Relaxed structures: Nb8Pt

In Nb8Pt, a fraction x of the Pt atoms was replaced by Cu. Every composition used one cell of 18 atoms with 2 of these sites, and the atoms and the lattice relaxed.

Nb16CuPt (Cmmm), relaxed in PBEsol:
{"group": "Cmmm", "cell": {"a": 9.829, "b": 13.688, "c": 4.562}, "sites": [["Cu", "2a", 0, 0, 0], ["Nb", "4g", 0.1644, 0.5, 0], ["Nb", "4h", 0.1642, 0, 0.5], ["Nb", "4i", 0, 0.3356, 0], ["Nb", "4j", 0, 0.1623, 0.5], ["Nb", "8p", 0.1645, 0.1639, 0], ["Nb", "8q", 0.1655, 0.3333, 0.5], ["Pt", "2c", 0, 0.5, 0.5]]}

Nb8Cu (Fmmm), relaxed in r2SCAN:
{"group": "Fmmm", "cell": {"a": 4.583, "b": 9.943, "c": 13.74}, "sites": [["Cu", "4a", 0, 0, 0], ["Nb", "8h", 0, 0.1617, 0.5], ["Nb", "8i", 0, 0, 0.3371], ["Nb", "16m", 0, 0.1651, 0.164]]}

Nb8Cu (Fmmm), relaxed in PBEsol:
{"group": "Fmmm", "cell": {"a": 4.549, "b": 9.822, "c": 13.652}, "sites": [["Cu", "4a", 0, 0, 0], ["Nb", "8h", 0, 0.1621, 0.5], ["Nb", "8i", 0, 0, 0.3367], ["Nb", "16m", 0, 0.1654, 0.164]]}
